Relaxed structures: RbLiCl2

In RbLiCl2, every Cl atom was replaced by F or I. Each began in the structure of RbLiCl2, and the atoms and the lattice relaxed within its symmetry.

RbLiCl2 (Cmcm), relaxed in BEEF-vdW (VASP):
{"group": "Cmcm", "cell": {"a": 4.194, "b": 14.715, "c": 7.333}, "sites": [["Cl", "4a", 0, 0, 0], ["Cl", "4c", 0, 0.3132, 0.25], ["Li", "4c", 0, 0.1011, 0.75], ["Rb", "4c", 0, 0.3686, 0.75]]}

RbLiCl2 (Cmcm), relaxed in LDA (GPAW):
{"group": "Cmcm", "cell": {"a": 4.014, "b": 14.01, "c": 6.915}, "sites": [["Cl", "4a", 0, 0, 0], ["Cl", "4c", 0, 0.3064, 0.25], ["Li", "4c", 0, 0.1073, 0.75], ["Rb", "4c", 0, 0.3718, 0.75]]}

RbLiCl2 (Cmcm), relaxed in B3PW91 (VASP):
{"group": "Cmcm", "cell": {"a": 4.179, "b": 14.572, "c": 7.316}, "sites": [["Cl", "4a", 0, 0, 0], ["Cl", "4c", 0, 0.3114, 0.25], ["Li", "4c", 0, 0.1028, 0.75], ["Rb", "4c", 0, 0.3705, 0.75]]}

RbLiF2 (Cmcm), relaxed in PBEsol (our DFT code):
{"group": "Cmcm", "cell": {"a": 3.417, "b": 12.064, "c": 5.862}, "sites": [["F", "4a", 0, 0, 0], ["F", "4c", 0, 0.327, 0.25], ["Li", "4c", 0, 0.093, 0.75], ["Rb", "4c", 0, 0.3634, 0.75]]}

RbLiF2 (Cmcm), relaxed in BEEF-vdW (VASP):
{"group": "Cmcm", "cell": {"a": 3.522, "b": 12.487, "c": 6.044}, "sites": [["F", "4a", 0, 0, 0], ["F", "4c", 0, 0.3312, 0.25], ["Li", "4c", 0, 0.0886, 0.75], ["Rb", "4c", 0, 0.3608, 0.75]]}

RbLiF2 (Cmcm), relaxed in HSE06 (our DFT code):
{"group": "Cmcm", "cell": {"a": 3.447, "b": 12.202, "c": 5.913}, "sites": [["F", "4a", 0, 0, 0], ["F", "4c", 0, 0.3296, 0.25], ["Li", "4c", 0, 0.0906, 0.75], ["Rb", "4c", 0, 0.3623, 0.75]]}

RbLiI2 (Cmcm), relaxed in PBEsol (our DFT code):
{"group": "Cmcm", "cell": {"a": 4.67, "b": 16.011, "c": 8.225}, "sites": [["I", "4a", 0, 0, 0], ["I", "4c", 0, 0.2977, 0.25], ["Li", "4c", 0, 0.1123, 0.75], ["Rb", "4c", 0, 0.3776, 0.75]]}

RbLiI2 (Cmcm), relaxed in BEEF-vdW (VASP):
{"group": "Cmcm", "cell": {"a": 4.792, "b": 16.549, "c": 8.483}, "sites": [["I", "4a", 0, 0, 0], ["I", "4c", 0, 0.3021, 0.25], ["Li", "4c", 0, 0.1088, 0.75], ["Rb", "4c", 0, 0.3748, 0.75]]}

RbLiI2 (Cmcm), relaxed in LDA (GPAW):
{"group": "Cmcm", "cell": {"a": 4.584, "b": 15.674, "c": 8.001}, "sites": [["I", "4a", 0, 0, 0], ["I", "4c", 0, 0.2948, 0.25], ["Li", "4c", 0, 0.1144, 0.75], ["Rb", "4c", 0, 0.3785, 0.75]]}

RbLiI2 (Cmcm), relaxed in r2SCAN+D3(BJ) (our DFT code):
{"group": "Cmcm", "cell": {"a": 4.689, "b": 16.087, "c": 8.236}, "sites": [["I", "4a", 0, 0, 0], ["I", "4c", 0, 0.2974, 0.25], ["Li", "4c", 0, 0.1122, 0.75], ["Rb", "4c", 0, 0.377, 0.75]]}

RbLiI2 (Cmcm), relaxed in HSE06 (our DFT code):
{"group": "Cmcm", "cell": {"a": 4.734, "b": 16.295, "c": 8.427}, "sites": [["I", "4a", 0, 0, 0], ["I", "4c", 0, 0.3006, 0.25], ["Li", "4c", 0, 0.1097, 0.75], ["Rb", "4c", 0, 0.3762, 0.75]]}

RbLiI2 (Cmcm), relaxed in B3PW91 (VASP):
{"group": "Cmcm", "cell": {"a": 4.761, "b": 16.427, "c": 8.524}, "sites": [["I", "4a", 0, 0, 0], ["I", "4c", 0, 0.3007, 0.25], ["Li", "4c", 0, 0.1095, 0.75], ["Rb", "4c", 0, 0.3764, 0.75]]}
